Relaxed structures: Hf3Se

In Hf3Se, one Hf atom in 18 (15-fold site) was replaced by Zr, Nb or Sn. All runs used one cell of 24 atoms, in which the atoms and the lattice relaxed.

Hf3Se (Cmcm), relaxed in r2SCAN:
{"group": "Cmcm", "cell": {"a": 3.545, "b": 10.249, "c": 8.811}, "sites": [["Hf", "4c", 0, 0.0613, 0.25], ["Hf", "8f", 0, 0.3662, 0.0397], ["Se", "4c", 0, 0.2237, 0.75]]}

Hf3Se (Cmcm), relaxed in PBEsol:
{"group": "Cmcm", "cell": {"a": 3.557, "b": 10.155, "c": 8.619}, "sites": [["Hf", "4c", 0, 0.058, 0.25], ["Hf", "8f", 0, 0.365, 0.0412], ["Se", "4c", 0, 0.2279, 0.75]]}

Hf3Se (Cmcm), relaxed in HSE06:
{"group": "Cmcm", "cell": {"a": 3.582, "b": 10.237, "c": 8.773}, "sites": [["Hf", "4c", 0, 0.0625, 0.25], ["Hf", "8f", 0, 0.3654, 0.0397], ["Se", "4c", 0, 0.2226, 0.75]]}

Zr substituting for Hf (15-fold site) in Hf3Se (Cmcm), 1 in 18, relaxed in r2SCAN:
{"group": "Amm2", "cell": {"a": 8.765, "b": 10.715, "c": 10.242}, "sites": [["Hf", "2b", 0.5, 0, 0.2736], ["Hf", "4c", 0.2102, 0, 0.6989], ["Hf", "4c", 0.29, 0, 0.9675], ["Hf", "4d", 0, 0.166, 0.8938], ["Hf", "4e", 0.5, 0.1665, 0.7726], ["Hf", "8f", 0.2106, 0.167, 0.1989], ["Hf", "8f", 0.2905, 0.1675, 0.4676], ["Se", "2a", 0, 0, 0.1092], ["Se", "2b", 0.5, 0, 0.5579], ["Se", "4d", 0, 0.167, 0.6089], ["Se", "4e", 0.5, 0.1663, 0.058], ["Zr", "2a", 0, 0, 0.3939]]}

Zr substituting for Hf (15-fold site) in Hf3Se (Cmcm), 1 in 18, relaxed in PBEsol:
{"group": "Amm2", "cell": {"a": 8.594, "b": 10.721, "c": 10.153}, "sites": [["Hf", "2b", 0.5, 0, 0.2765], ["Hf", "4c", 0.2087, 0, 0.698], ["Hf", "4c", 0.2914, 0, 0.9684], ["Hf", "4d", 0, 0.166, 0.891], ["Hf", "4e", 0.5, 0.1665, 0.7756], ["Hf", "8f", 0.2089, 0.1669, 0.198], ["Hf", "8f", 0.292, 0.1673, 0.4686], ["Se", "2a", 0, 0, 0.1056], ["Se", "2b", 0.5, 0, 0.5618], ["Se", "4d", 0, 0.1669, 0.6048], ["Se", "4e", 0.5, 0.1662, 0.0618], ["Zr", "2a", 0, 0, 0.3909]]}

Zr substituting for Hf (15-fold site) in Hf3Se (Cmcm), 1 in 18, relaxed in HSE06:
{"group": "Amm2", "cell": {"a": 8.725, "b": 10.82, "c": 10.232}, "sites": [["Hf", "2b", 0.5, 0, 0.2725], ["Hf", "4c", 0.2103, 0, 0.6982], ["Hf", "4c", 0.2899, 0, 0.9684], ["Hf", "4d", 0, 0.1663, 0.8948], ["Hf", "4e", 0.5, 0.1666, 0.7717], ["Hf", "8f", 0.2103, 0.1669, 0.1982], ["Hf", "8f", 0.2902, 0.1672, 0.4684], ["Se", "2a", 0, 0, 0.1102], ["Se", "2b", 0.5, 0, 0.5571], ["Se", "4d", 0, 0.1668, 0.6096], ["Se", "4e", 0.5, 0.1664, 0.0569], ["Zr", "2a", 0, 0, 0.3949]]}

Nb substituting for Hf (15-fold site) in Hf3Se (Cmcm), 1 in 18, relaxed in r2SCAN:
{"group": "Amm2", "cell": {"a": 8.732, "b": 10.663, "c": 10.224}, "sites": [["Hf", "2b", 0.5, 0, 0.2736], ["Hf", "4c", 0.2095, 0, 0.6987], ["Hf", "4c", 0.2891, 0, 0.9679], ["Hf", "4d", 0, 0.1666, 0.8948], ["Hf", "4e", 0.5, 0.1666, 0.7739], ["Hf", "8f", 0.2052, 0.1645, 0.2008], ["Hf", "8f", 0.2883, 0.1654, 0.4689], ["Nb", "2a", 0, 0, 0.3828], ["Se", "2a", 0, 0, 0.1069], ["Se", "2b", 0.5, 0, 0.5589], ["Se", "4d", 0, 0.1653, 0.6056], ["Se", "4e", 0.5, 0.1669, 0.0586]]}

Nb substituting for Hf (15-fold site) in Hf3Se (Cmcm), 1 in 18, relaxed in PBEsol:
{"group": "Amm2", "cell": {"a": 8.585, "b": 10.655, "c": 10.121}, "sites": [["Hf", "2b", 0.5, 0, 0.2762], ["Hf", "4c", 0.2079, 0, 0.6975], ["Hf", "4c", 0.2908, 0, 0.9686], ["Hf", "4d", 0, 0.1664, 0.8913], ["Hf", "4e", 0.5, 0.1666, 0.7767], ["Hf", "8f", 0.2048, 0.1649, 0.1995], ["Hf", "8f", 0.2901, 0.1655, 0.4691], ["Nb", "2a", 0, 0, 0.3851], ["Se", "2a", 0, 0, 0.1049], ["Se", "2b", 0.5, 0, 0.5625], ["Se", "4d", 0, 0.1655, 0.6019], ["Se", "4e", 0.5, 0.167, 0.0622]]}

Sn substituting for Hf (15-fold site) in Hf3Se (Cmcm), 1 in 18, relaxed in r2SCAN (doubtful):
{"group": "Amm2", "cell": {"a": 8.813, "b": 10.248, "c": 10.738}, "sites": [["Hf", "2b", 0.5, 0, 0.2719], ["Hf", "4c", 0.2117, 0, 0.7093], ["Hf", "4c", 0.292, 0, 0.9687], ["Hf", "4d", 0, 0.1764, 0.8917], ["Hf", "4e", 0.5, 0.171, 0.7758], ["Hf", "8f", 0.2065, 0.1589, 0.1967], ["Hf", "8f", 0.2886, 0.1579, 0.4661], ["Se", "2a", 0, 0, 0.0747], ["Se", "2b", 0.5, 0, 0.5724], ["Se", "4d", 0, 0.1666, 0.6231], ["Se", "4e", 0.5, 0.1691, 0.0601], ["Sn", "2a", 0, 0, 0.3726]]}

Sn substituting for Hf (15-fold site) in Hf3Se (Cmcm), 1 in 18, relaxed in PBEsol:
{"group": "Amm2", "cell": {"a": 8.671, "b": 10.206, "c": 10.655}, "sites": [["Hf", "2b", 0.5, 0, 0.2709], ["Hf", "4c", 0.2102, 0, 0.7095], ["Hf", "4c", 0.294, 0, 0.9697], ["Hf", "4d", 0, 0.176, 0.888], ["Hf", "4e", 0.5, 0.171, 0.7803], ["Hf", "8f", 0.2054, 0.1595, 0.1964], ["Hf", "8f", 0.2888, 0.1579, 0.467], ["Se", "2a", 0, 0, 0.074], ["Se", "2b", 0.5, 0, 0.5764], ["Se", "4d", 0, 0.1658, 0.6163], ["Se", "4e", 0.5, 0.1704, 0.0632], ["Sn", "2a", 0, 0, 0.3712]]}

Sn substituting for Hf (15-fold site) in Hf3Se (Cmcm), 1 in 18, relaxed in HSE06:
{"group": "Amm2", "cell": {"a": 8.826, "b": 10.235, "c": 10.787}, "sites": [["Hf", "2b", 0.5, 0, 0.2695], ["Hf", "4c", 0.2119, 0, 0.7092], ["Hf", "4c", 0.2916, 0, 0.969], ["Hf", "4d", 0, 0.1758, 0.8929], ["Hf", "4e", 0.5, 0.1708, 0.774], ["Hf", "8f", 0.2053, 0.1588, 0.1969], ["Hf", "8f", 0.2887, 0.1576, 0.4669], ["Se", "2a", 0, 0, 0.0753], ["Se", "2b", 0.5, 0, 0.5719], ["Se", "4d", 0, 0.1659, 0.6235], ["Se", "4e", 0.5, 0.169, 0.059], ["Sn", "2a", 0, 0, 0.373]]}
